Relaxed structures: Cu2ZnGeTe4

In Cu2ZnGeTe4, a fraction x of the Te atoms was replaced by S. Every composition used one cell of 8 atoms with 4 of these sites, and the atoms and the lattice relaxed.

Cu2ZnGeTe2S2 (Fmm2), relaxed in BEEF-vdW (VASP):
{"group": "Fmm2", "cell": {"a": 8.055, "b": 8.244, "c": 11.555}, "sites": [["Cu", "8b", 0.25, 0.25, 0.2288], ["Ge", "4a", 0, 0, 0.5126], ["S", "8d", 0.2391, 0, 0.6323], ["Te", "8c", 0, 0.2486, 0.8729], ["Zn", "4a", 0, 0, 0.0194]]}
